Relaxed structures: PtNiGeSi

Biaxial strain was applied to PtNiGeSi in the (001) plane. Positive strain is tensile. Indices refer to the conventional cell of the ordered crystal (Pm). The atoms and the rest of the lattice relaxed, so that the only stress is the imposed one.

PtNiGeSi (Pm), -1.5% biaxial strain in the (001) plane, relaxed in PBE (GPAW):
{"group": "Pm", "cell": {"a": 5.397, "b": 3.498, "c": 6.097, "beta": 90.34}, "sites": [["Ge", "1a", 0.7088, 0, 0.0795], ["Ge", "1b", 0.8349, 0.5, 0.581], ["Ni", "1a", 0.0125, 0, 0.8086], ["Ni", "1b", 0.0027, 0.5, 0.1927], ["Pt", "1a", 0.4894, 0, 0.6997], ["Pt", "1b", 0.486, 0.5, 0.3023], ["Si", "1a", 0.1702, 0, 0.4148], ["Si", "1b", 0.2955, 0.5, 0.9214]]}

PtNiGeSi (Pm), +1.5% biaxial strain in the (001) plane, relaxed in PBE (GPAW):
{"group": "Pm", "cell": {"a": 5.561, "b": 3.605, "c": 5.906, "beta": 90.15}, "sites": [["Ge", "1a", 0.7083, 0, 0.0859], ["Ge", "1b", 0.8322, 0.5, 0.5871], ["Ni", "1a", 0.0138, 0, 0.8098], ["Ni", "1b", 0.0053, 0.5, 0.19], ["Pt", "1a", 0.4864, 0, 0.6984], ["Pt", "1b", 0.4851, 0.5, 0.3033], ["Si", "1a", 0.1701, 0, 0.4092], ["Si", "1b", 0.2988, 0.5, 0.9163]]}

PtNiGeSi (Pm), +3% biaxial strain in the (001) plane, relaxed in PBE (GPAW):
{"group": "Pm", "cell": {"a": 5.643, "b": 3.658, "c": 5.812, "beta": 90.11}, "sites": [["Ge", "1a", 0.7089, 0, 0.0891], ["Ge", "1b", 0.8307, 0.5, 0.5903], ["Ni", "1a", 0.0144, 0, 0.8103], ["Ni", "1b", 0.0071, 0.5, 0.1886], ["Pt", "1a", 0.4843, 0, 0.6984], ["Pt", "1b", 0.4848, 0.5, 0.3036], ["Si", "1a", 0.1699, 0, 0.406], ["Si", "1b", 0.2999, 0.5, 0.9136]]}

PtNiGeSi (Pm), +3% biaxial strain in the (001) plane, other dimensions held, relaxed in PBE (GPAW):
{"group": "Pm", "cell": {"a": 5.643, "b": 3.658, "c": 5.999, "beta": 90.24}, "sites": [["Ge", "1a", 0.71, 0, 0.0859], ["Ge", "1b", 0.8286, 0.5, 0.5861], ["Ni", "1a", 0.0108, 0, 0.8076], ["Ni", "1b", 0.0094, 0.5, 0.1924], ["Pt", "1a", 0.4818, 0, 0.7005], ["Pt", "1b", 0.4868, 0.5, 0.3015], ["Si", "1a", 0.1744, 0, 0.4093], ["Si", "1b", 0.2982, 0.5, 0.9167]]}
